Relaxed structures: MgZn7S7Te

In MgZn7S7Te, one Zn atom in 14 (site 3 of 7) was replaced by In, Sb or Bi. All runs used one cell of 32 atoms, in which the atoms and the lattice relaxed.

In substituting for Zn (site 3 of 7) in MgZn7S7Te (P1), 1 in 14, relaxed in r2SCAN:
32
Lattice="-7.3886 -1.9575 0.0044 -0.0055 -7.8099 -0.0022 0.9299 -1.9485 11.909" pbc="T T T"
S -2.924 -3.931 0.7
S -3.27 -7.772 0.879
S -0.227 -1.933 1.195
S -7.264 -7.853 1.323
Zn -1.186 -7.763 2.028
Zn -1.023 -3.965 2.045
In -5.142 -3.89 2.002
Zn -5.131 -7.814 2.265
Te -4.8 -5.89 3.95
Te -4.776 -9.721 3.953
S -1.337 -7.803 4.415
S -1.341 -3.916 4.419
Zn -2.479 -5.867 5.13
Zn -2.455 -1.946 5.116
Zn -6.724 -9.76 5.637
Zn -6.734 -5.864 5.656
S -6.498 -7.817 6.943
S -6.461 -3.902 6.922
S -3.035 -9.76 7.409
S -3.038 -5.865 7.424
Zn -4.332 -7.815 7.951
Zn -4.305 -3.905 7.979
Zn -0.87 -1.937 8.412
Zn -0.891 -5.871 8.461
S -0.653 -7.833 9.722
S -0.679 -3.882 9.669
S -4.776 -7.806 10.286
S -4.725 -3.916 10.313
Zn -6.027 -5.85 10.818
Zn -5.982 -9.775 10.869
Mg -2.518 -7.828 11.296
Mg -2.442 -3.868 11.353

In substituting for Zn (site 3 of 7) in MgZn7S7Te (P1), 1 in 14, relaxed in PBEsol:
32
Lattice="-7.3355 -1.9436 -0.0021 -0.0031 -7.763 -0.0012 0.9348 -1.9386 11.8462" pbc="T T T"
S -2.895 -3.909 0.708
S -3.231 -7.719 0.891
S -0.221 -1.924 1.177
S -7.206 -7.804 1.307
Zn -1.159 -7.716 2.024
In -5.105 -3.864 1.994
Zn -1.002 -3.942 2.048
Zn -5.092 -7.767 2.245
Te -4.732 -9.657 3.931
Te -4.756 -5.858 3.925
S -1.316 -7.758 4.389
S -1.324 -3.892 4.396
Zn -2.449 -5.834 5.103
Zn -2.426 -1.935 5.09
Zn -6.668 -9.702 5.606
Zn -6.68 -5.826 5.622
S -6.444 -7.769 6.897
S -6.405 -3.878 6.878
S -3.007 -9.701 7.366
S -3.012 -5.83 7.379
Zn -4.294 -7.768 7.899
Zn -4.267 -3.881 7.931
Zn -0.882 -5.837 8.413
Zn -0.861 -1.925 8.363
S -0.665 -3.861 9.611
S -0.638 -7.786 9.666
S -4.745 -7.76 10.218
S -4.69 -3.891 10.251
Zn -5.973 -5.814 10.744
Zn -5.933 -9.717 10.804
Mg -2.501 -7.781 11.233
Mg -2.418 -3.842 11.299

Sb substituting for Zn (site 3 of 7) in MgZn7S7Te (P1), 1 in 14, relaxed in r2SCAN:
32
Lattice="-7.3803 -1.9278 -0.018 0.0218 -7.7939 -0.0171 0.9661 -1.9248 11.9272" pbc="T T T"
S -2.855 -3.9 0.691
S -3.239 -7.726 0.882
S -0.238 -1.79 1.22
S -7.247 -7.73 1.321
Sb -5.126 -4.491 1.789
Zn -1.175 -7.643 2.064
Zn -0.984 -3.848 2.074
Zn -5.111 -7.888 2.246
Te -4.787 -2.112 3.81
Te -4.721 -6.068 4.086
S -1.307 -7.723 4.439
S -1.315 -3.807 4.438
Zn -2.549 -1.849 5.088
Zn -2.366 -5.764 5.187
Zn -6.626 -9.682 5.56
Zn -6.736 -5.755 5.692
S -6.477 -7.753 6.916
S -6.432 -3.814 6.94
S -3.006 -9.668 7.39
S -3.002 -5.78 7.453
Zn -4.314 -7.734 7.93
Zn -4.281 -3.823 8.005
Zn -0.873 -1.878 8.423
Zn -0.855 -5.834 8.489
S -0.673 -3.831 9.686
S -0.633 -7.785 9.755
S -4.763 -7.703 10.245
S -4.7 -3.825 10.344
Zn -6.025 -5.75 10.822
Zn -5.947 -9.668 10.881
Mg -2.528 -7.773 11.311
Mg -2.417 -3.801 11.393

Sb substituting for Zn (site 3 of 7) in MgZn7S7Te (P1), 1 in 14, relaxed in PBEsol:
32
Lattice="-7.3311 -1.9059 -0.0048 0.0294 -7.7349 0.0033 0.9488 -1.9422 11.8639" pbc="T T T"
S -2.868 -3.832 0.743
S -3.196 -7.636 0.915
S -0.199 -1.776 1.219
S -7.199 -7.659 1.329
Sb -5.105 -4.536 1.853
Zn -1.149 -7.582 2.082
Zn -0.974 -3.816 2.078
Zn -5.079 -7.853 2.229
Te -4.774 -2.152 3.753
Te -4.691 -6.133 4.143
S -1.298 -7.681 4.43
S -1.317 -3.787 4.421
Zn -2.549 -1.849 5.054
Zn -2.342 -5.732 5.183
Zn -6.58 -9.625 5.549
Zn -6.709 -5.727 5.694
S -6.44 -7.714 6.906
S -6.393 -3.791 6.911
S -2.99 -9.603 7.363
S -2.986 -5.745 7.432
Zn -4.287 -7.682 7.907
Zn -4.257 -3.802 7.966
Zn -0.88 -1.88 8.37
Zn -0.856 -5.803 8.457
S -0.665 -3.813 9.642
S -0.62 -7.738 9.713
S -4.733 -7.65 10.216
S -4.682 -3.798 10.287
Zn -5.903 -9.601 10.843
Zn -5.974 -5.713 10.782
Mg -2.501 -7.715 11.26
Mg -2.417 -3.777 11.334

Bi substituting for Zn (site 3 of 7) in MgZn7S7Te (P1), 1 in 14, relaxed in r2SCAN:
32
Lattice="-7.3949 -1.934 -0.0062 0.019 -7.806 -0.0161 0.9487 -1.9285 11.9633" pbc="T T T"
S -2.827 -3.93 0.599
S -3.252 -7.74 0.884
S -0.276 -1.801 1.186
S -7.251 -7.752 1.328
Bi -5.146 -4.463 1.816
Zn -1.176 -7.654 2.063
Zn -1.01 -3.869 2.051
Zn -5.117 -7.883 2.266
Te -4.787 -2.078 3.86
Te -4.725 -6.102 4.15
S -1.301 -7.741 4.447
S -1.319 -3.824 4.434
Zn -2.531 -1.858 5.111
Zn -2.363 -5.783 5.211
Zn -6.644 -9.701 5.6
Zn -6.757 -5.785 5.715
S -6.498 -7.775 6.958
S -6.44 -3.835 6.954
S -3.012 -9.692 7.414
S -3.005 -5.8 7.484
Zn -4.324 -7.755 7.96
Zn -4.287 -3.84 8.027
Zn -0.865 -1.892 8.424
Zn -0.859 -5.851 8.518
S -0.675 -3.837 9.695
S -0.615 -7.817 9.76
S -4.773 -7.725 10.285
S -4.708 -3.84 10.371
Zn -6.042 -5.762 10.841
Zn -5.955 -9.696 10.921
Mg -2.51 -7.82 11.297
Mg -2.416 -3.804 11.411

Bi substituting for Zn (site 3 of 7) in MgZn7S7Te (P1), 1 in 14, relaxed in PBEsol:
32
Lattice="-7.3458 -1.9143 0.0046 0.0249 -7.7492 0.0024 0.934 -1.9434 11.8882" pbc="T T T"
S -2.85 -3.867 0.659
S -3.207 -7.653 0.914
S -0.236 -1.784 1.186
S -7.208 -7.681 1.333
Bi -5.119 -4.564 1.874
Zn -1.149 -7.595 2.079
Zn -1.003 -3.833 2.052
Zn -5.086 -7.86 2.244
Te -4.771 -2.137 3.783
Te -4.688 -6.191 4.212
S -1.291 -7.695 4.433
S -1.319 -3.797 4.411
Zn -2.536 -1.851 5.065
Zn -2.332 -5.743 5.199
Zn -6.591 -9.644 5.572
Zn -6.73 -5.75 5.707
S -6.46 -7.736 6.934
S -6.4 -3.808 6.917
S -2.998 -9.623 7.374
S -2.988 -5.76 7.452
Zn -4.299 -7.699 7.925
Zn -4.261 -3.813 7.978
Zn -0.873 -1.89 8.363
Zn -0.859 -5.818 8.476
S -0.667 -3.816 9.642
S -0.602 -7.767 9.707
S -4.745 -7.667 10.243
S -4.688 -3.809 10.303
Zn -5.993 -5.719 10.791
Zn -5.911 -9.626 10.869
Mg -2.485 -7.764 11.231
Mg -2.415 -3.779 11.343
